Relaxed structures: V2Al

One point defect at a time was put into V2Al: V-on-Al antisite; V vacancy; B interstitial. The perfect cell has 27 atoms. Its lattice was held, and the atoms relaxed.

A neutral V-on-Al antisite in V2Al (I4/mmm), 27-atom cell, relaxed in r2SCAN:
{"group": "I4/mmm", "cell": {"a": 9.327, "c": 8.703}, "sites": [["Al", "8h", 0.1749, 0.1749, 0.5], ["Al", "8i", 0, 0.3245, 0], ["V", "2a", 0, 0, 0], ["V", "4e", 0, 0, 0.3301], ["V", "16m", 0.1608, 0.1608, 0.1848], ["V", "16n", 0, 0.3355, 0.3205]]}

A neutral V-on-Al antisite in V2Al (I4/mmm), 27-atom cell, relaxed in PBEsol:
{"group": "I4/mmm", "cell": {"a": 9.274, "c": 8.678}, "sites": [["Al", "8h", 0.1763, 0.1763, 0.5], ["Al", "8i", 0, 0.3245, 0], ["V", "2a", 0, 0, 0], ["V", "4e", 0, 0, 0.3333], ["V", "16m", 0.1598, 0.1598, 0.1856], ["V", "16n", 0, 0.3355, 0.3197]]}

A neutral V vacancy in V2Al (I4/mmm), 27-atom cell, relaxed in r2SCAN:
{"group": "I4mm", "cell": {"a": 9.327, "c": 8.703}, "sites": [["Al", "2a", 0, 0, 0.646], ["Al", "8c", 0.1749, 0.1749, 0.1693], ["Al", "8d", 0, 0.3258, 0.6681], ["V", "2a", 0, 0, 0.3408], ["V", "8c", 0.1532, 0.1532, 0.857], ["V", "8c", 0.1687, 0.1687, 0.4769], ["V", "8d", 0, 0.3338, 0.3463], ["V", "8d", 0, 0.3348, 0.99]]}

A neutral V vacancy in V2Al (I4/mmm), 27-atom cell, relaxed in PBEsol:
{"group": "I4mm", "cell": {"a": 9.274, "c": 8.678}, "sites": [["Al", "2a", 0, 0, 0.6468], ["Al", "8c", 0.1735, 0.1735, 0.1691], ["Al", "8d", 0, 0.3269, 0.6679], ["V", "2a", 0, 0, 0.344], ["V", "8c", 0.1527, 0.1527, 0.8571], ["V", "8c", 0.169, 0.169, 0.4772], ["V", "8d", 0, 0.3336, 0.3477], ["V", "8d", 0, 0.3352, 0.9876]]}

A neutral B interstitial in V2Al (I4/mmm), 27-atom cell, relaxed in r2SCAN:
{"group": "Immm", "cell": {"a": 8.703, "b": 9.327, "c": 9.327}, "sites": [["Al", "2c", 0, 0, 0.5], ["Al", "4h", 0, 0.338, 0.5], ["Al", "4i", 0, 0, 0.2126], ["Al", "8l", 0, 0.3305, 0.1714], ["B", "2a", 0, 0, 0], ["V", "4f", 0.1768, 0.5, 0], ["V", "8m", 0.1838, 0.5, 0.3291], ["V", "8n", 0.1714, 0.1584, 0], ["V", "16o", 0.1902, 0.171, 0.3379]]}

A neutral B interstitial in V2Al (I4/mmm), 27-atom cell, relaxed in PBEsol:
{"group": "Immm", "cell": {"a": 8.678, "b": 9.274, "c": 9.274}, "sites": [["Al", "2c", 0, 0, 0.5], ["Al", "4h", 0, 0.3371, 0.5], ["Al", "4i", 0, 0, 0.2135], ["Al", "8l", 0, 0.3311, 0.1719], ["B", "2a", 0, 0, 0], ["V", "4f", 0.1778, 0.5, 0], ["V", "8m", 0.1848, 0.5, 0.3297], ["V", "8n", 0.1718, 0.159, 0], ["V", "16o", 0.1914, 0.171, 0.3379]]}
